MgIr2In (P4/mmm)

MgIr2In was built from ScIr2In (P4/mmm) by replacing Sc by Mg.

Method
r2SCAN: meta-GGA DFT (our DFT code), gave the structure
PBEsol: plane-wave DFT (our DFT code), relaxed for itself

Computing times, on virtual CPUs of a shared AMD EPYC server
Method | k-points | One run
r2SCAN (our DFT code) | 8×8×10 | 20 s on 1 CPU
PBEsol (our DFT code) | 8×8×10 | 21 s on 1 CPU
rMS-RPBEl (VASP) | 8×8×10 | not given
TPSS (VASP) | 8×8×10 | not given
HSE06 (our DFT code) | 7×7×8 | 82 s on 2 CPUs
HISS+SOC (our DFT code) | 7×7×8 | 5.5 min on 8 CPUs
One run is the wall time to compute the 4-atom cell from scratch, at fixed geometry with those k-points, plus any analysis of its bands, orbitals and charges, which differs between methods.

The plasma energy is the unscreened one, from the bands' slopes on the Fermi surface, which was sampled on a fine grid of its own, and not on the k-mesh. It is not the plasmon's energy, which is shifted by transitions between bands. Among metals that have been measured, Drude fits to optical data mostly come within 10% of such values for simple and noble metals. They are up to about 40% lower for transition metals and their compounds, and lower still for strongly correlated ones. The mean over directions is a root mean square. Spin-orbit coupling can matter with Ir: in tests on metals with 5d elements, it lowered the plasma energy by 5% typically and 17% at most. The resistivity is only the part that phonons cause in a perfect, ordered crystal, by the Boltzmann equation with harmonic phonons and no thermal expansion. In tests, half of 74 compounds measured 1.1 to 2 times r2SCAN's value, or 1.2 to 2.1 times PBEsol's, in part from their defects. A quarter measured more, carbides often several times as much, and a few about a third less than was computed. Spin-orbit coupling is left out, and can matter with Ir: in tests with Ta, W, Re, Ir and Pt, leaving it out put the resistivity 4 to 36% low. The mean over directions is the inverse of the mean conductivity, and is near a polycrystal's value.

Structure
data_MgIr2In
_symmetry_space_group_name_H-M 'P4/mmm'
_symmetry_Int_Tables_number 123
_cell_length_a 4.446
_cell_length_b 4.446
_cell_length_c 3.189
_cell_angle_alpha 90
_cell_angle_beta 90
_cell_angle_gamma 90
loop_
_atom_site_label
_atom_site_fract_x
_atom_site_fract_y
_atom_site_fract_z
Mg1 0 0 0
In1 0.5 0.5 0
Ir1 0 0.5 0.5

Properties
Formation energy (eV/atom): r2SCAN gives −0.311, PBEsol gives −0.201
Volume per atom (Å³): r2SCAN gives 15.75, PBEsol gives 15.60
Resistivity from phonons at 300 K (mean over directions), in μΩ cm: r2SCAN gives 3.35, PBEsol gives 3.55
Drude plasma energy (mean over directions), in eV: r2SCAN gives 6.43, PBEsol gives 6.24

It has no band gap in r2SCAN, and the states at the Fermi level are mainly Ir d. It has none in HSE06 or HISS+SOC either. Local-orbital vdW-DF2 in the program SIESTA disagrees on the volume per atom, giving 17.43 Å³.

Stability
At 0 K, r2SCAN finds no imaginary vibration in a supercell of 144 atoms.